Computed properties of V4CrMn (P4/mmm)

The starting structure is a calculated one from the Alexandria database (agm005738170).

We optimised the atoms and lattice with plane-wave r2SCAN in VASP, keeping the symmetry. We then ran the hybrid HSE06 (VASP) on the result. For comparison we relaxed it with PBEsol (GPAW) and the machine-learned potential PET-OMat-S.

Computing times, on virtual CPUs of a shared Intel Xeon server
Method | k-points | One run
r2SCAN (VASP) | 13×13×4 | not given
r2SCAN (GPAW) | 13×13×4 | 1.9 min on 8 CPUs
PBEsol (GPAW) | 13×13×4 | 2.7 min on 2 CPUs
TASK (VASP) | 13×13×4 | not given
TPSS (Quantum ESPRESSO) | 13×13×4 | not given
MN12-SX (VASP) | 10×10×4 | not given
HSE06 (VASP) | 10×10×4 | not given
PET-OMat-S | n/a | under 1 s on 1 CPU
PBEsol+DMFT (w2dynamics) | 14×14×6 | not given
One run is the wall time to compute the 6-atom cell from scratch, at fixed geometry with those k-points, plus any analysis of its bands, orbitals and charges, which differs between methods. MN12-SX (VASP) takes its exact exchange from every second k-point along each axis. HSE06 (VASP) takes its exact exchange from every second k-point along each axis. DMFT's k-points and times are for primitive cells, which can have fewer atoms, and one run covers its bands and all the iterations of its loop.

The properties listed below are for a state with no moment on Cr or Mn. The formation energy's elemental references include antiferromagnetic fcc Mn. HSE06 tends to make a metal's bands too wide and its moments too large, so a GGA is often nearer to measurement. The density of states is a broadened average over interpolated bands, and can be 20% or more from the value at the Fermi level itself. The k-mesh alone can make changes of about 3% in the density of states, so its trend here is hardly resolved.

The crystal is tetragonal (P4/mmm). Its primitive cell in POSCAR format:
V4CrMn
1.0
0 0 2.8925
-2.8925 0 0
0 -8.8472 0
V Cr Mn
4 1 1
Direct
0 0 0.3415
0 0 0.6585
0.5 0.5 0.1608
0.5 0.5 0.8392
0 0 0
0.5 0.5 0.5

Method | Formation energy (eV/atom) | Volume per atom (Å³) | Bulk modulus (GPa) | Density of states at E_F (states/eV per atom)
r2SCAN | −0.060 | 12.34 | n/a | 0.83
HSE06 | n/a | n/a | n/a | 0.52
PBEsol | −0.163 | 12.16 | n/a | 0.85
PET-OMat-S | −0.155 | 12.53 | 204 | n/a

It has no band gap in r2SCAN, and the states at the Fermi level are mainly V d and Cr d. It has none in MN12-SX or HSE06 either. Dynamical mean-field theory (PBEsol+DMFT in w2dynamics; U = 4.5 eV and J = 0.7 eV on Cr d; U = 6 eV and J = 0.76 eV on Mn d; U = 4.9 eV and J = 0.64 eV on V d) describes the paramagnet at 600 K. Such results depend on U and J. The paramagnet is a Fermi liquid. It has a mass enhancement of 1.3 and no large unscreened d moment.

At 0 K, PET-OMat-S finds no imaginary vibration in a supercell of 24 atoms.